Relaxed structures: InTe

Biaxial strain was applied to InTe in the (0001) plane. Positive strain is tensile. The atoms and the rest of the lattice relaxed, so that the only stress is the imposed one.

InTe (P-6m2), relaxed in LDA (VASP):
{"group": "P-6m2", "cell": {"a": 4.27, "c": 17.062}, "sites": [["In", "2g", 0, 0, 0.4197], ["In", "2h", "1/3", "2/3", 0.0803], ["Te", "2h", "1/3", "2/3", 0.3393], ["Te", "2i", "2/3", "1/3", 0.161]]}

InTe (P-6m2), relaxed in PBE+D4 (CP2K):
{"group": "P-6m2", "cell": {"a": 4.332, "c": 17.456}, "sites": [["In", "2g", 0, 0, 0.4201], ["In", "2h", "1/3", "2/3", 0.08], ["Te", "2h", "1/3", "2/3", 0.3396], ["Te", "2i", "2/3", "1/3", 0.1607]]}

InTe (P-6m2), -1.5% biaxial strain in the (0001) plane, relaxed in PBE+D3(BJ) (GPAW):
{"group": "P-6m2", "cell": {"a": 4.245, "c": 17.494}, "sites": [["In", "2g", 0, 0, 0.4207], ["In", "2h", "1/3", "2/3", 0.0793], ["Te", "2h", "1/3", "2/3", 0.3391], ["Te", "2i", "2/3", "1/3", 0.1611]]}

InTe (P-6m2), -1.5% biaxial strain in the (0001) plane, relaxed in PBE+D4 (CP2K):
{"group": "P-6m2", "cell": {"a": 4.267, "c": 17.65}, "sites": [["In", "2g", 0, 0, 0.421], ["In", "2h", "1/3", "2/3", 0.079], ["Te", "2h", "1/3", "2/3", 0.3394], ["Te", "2i", "2/3", "1/3", 0.1608]]}

InTe (P-6m2), -0.75% biaxial strain in the (0001) plane, relaxed in PBE+D3(BJ) (GPAW):
{"group": "P-6m2", "cell": {"a": 4.277, "c": 17.397}, "sites": [["In", "2g", 0, 0, 0.4202], ["In", "2h", "1/3", "2/3", 0.0798], ["Te", "2h", "1/3", "2/3", 0.3392], ["Te", "2i", "2/3", "1/3", 0.1611]]}

InTe (P-6m2), -0.75% biaxial strain in the (0001) plane, relaxed in PBE+D4 (CP2K):
{"group": "P-6m2", "cell": {"a": 4.3, "c": 17.557}, "sites": [["In", "2g", 0, 0, 0.4206], ["In", "2h", "1/3", "2/3", 0.0794], ["Te", "2h", "1/3", "2/3", 0.3396], ["Te", "2i", "2/3", "1/3", 0.1607]]}

InTe (P-6m2), +0.75% biaxial strain in the (0001) plane, relaxed in PBE+D3(BJ) (GPAW):
{"group": "P-6m2", "cell": {"a": 4.342, "c": 17.2}, "sites": [["In", "2g", 0, 0, 0.4192], ["In", "2h", "1/3", "2/3", 0.0808], ["Te", "2h", "1/3", "2/3", 0.3394], ["Te", "2i", "2/3", "1/3", 0.161]]}

InTe (P-6m2), +0.75% biaxial strain in the (0001) plane, relaxed in PBE+D4 (CP2K):
{"group": "P-6m2", "cell": {"a": 4.365, "c": 17.342}, "sites": [["In", "2g", 0, 0, 0.4194], ["In", "2h", "1/3", "2/3", 0.0806], ["Te", "2h", "1/3", "2/3", 0.3396], ["Te", "2i", "2/3", "1/3", 0.1608]]}

InTe (P-6m2), +1.5% biaxial strain in the (0001) plane, relaxed in PBE+D3(BJ) (GPAW):
{"group": "P-6m2", "cell": {"a": 4.374, "c": 17.069}, "sites": [["In", "2g", 0, 0, 0.4185], ["In", "2h", "1/3", "2/3", 0.0815], ["Te", "2h", "1/3", "2/3", 0.3393], ["Te", "2i", "2/3", "1/3", 0.1611]]}

InTe (P-6m2), +1.5% biaxial strain in the (0001) plane, relaxed in LDA (VASP):
{"group": "P-6m2", "cell": {"a": 4.334, "c": 16.813}, "sites": [["In", "2g", 0, 0, 0.4184], ["In", "2h", "1/3", "2/3", 0.0816], ["Te", "2h", "1/3", "2/3", 0.3391], ["Te", "2i", "2/3", "1/3", 0.1612]]}

InTe (P-6m2), +1.5% biaxial strain in the (0001) plane, relaxed in PBE+D4 (CP2K):
{"group": "P-6m2", "cell": {"a": 4.397, "c": 17.196}, "sites": [["In", "2g", 0, 0, 0.4186], ["In", "2h", "1/3", "2/3", 0.0814], ["Te", "2h", "1/3", "2/3", 0.3393], ["Te", "2i", "2/3", "1/3", 0.161]]}

InTe (P-6m2), +1.5% biaxial strain in the (0001) plane, other dimensions held, relaxed in PBE+D3(BJ) (GPAW):
{"group": "P-6m2", "cell": {"a": 4.374, "c": 17.302}, "sites": [["In", "2g", 0, 0, 0.4194], ["In", "2h", "1/3", "2/3", 0.0806], ["Te", "2h", "1/3", "2/3", 0.3407], ["Te", "2i", "2/3", "1/3", 0.1595]]}

InTe (P-6m2), +1.5% biaxial strain in the (0001) plane, other dimensions held, relaxed in PBE+D4 (CP2K):
{"group": "P-6m2", "cell": {"a": 4.397, "c": 17.463}, "sites": [["In", "2g", 0, 0, 0.4197], ["In", "2h", "1/3", "2/3", 0.0804], ["Te", "2h", "1/3", "2/3", 0.341], ["Te", "2i", "2/3", "1/3", 0.1593]]}
